Relaxed structures: Sb2Te3

Films of Sb2Te3 with (010) faces were cut to different thicknesses. Each has the bulk's composition, and bare surfaces. The in-plane lattice was held at the bulk's, and all atoms relaxed.

The (010) surface of Sb2Te3 (Immm), 6.2 Å film, relaxed in PBEsol (VASP):
20
Lattice="22.5997 0 0 0 4.3513 0 0 0 16.1189" pbc="T T F"
Te 11.3 0 6.09
Te 0 2.176 6.428
Te 9.138 2.176 6.518
Te 13.462 2.176 6.518
Sb 2.098 0 6.737
Sb 6.868 0 6.67
Sb 15.732 0 6.67
Sb 20.502 0 6.737
Te 4.467 2.176 6.676
Te 18.133 2.176 6.676
Te 6.833 0 9.443
Te 15.767 0 9.443
Sb 4.432 2.176 9.449
Sb 9.202 2.176 9.382
Sb 13.398 2.176 9.382
Sb 18.167 2.176 9.449
Te 2.162 0 9.6
Te 20.438 0 9.6
Te 11.3 0 9.691
Te 0 2.176 10.029
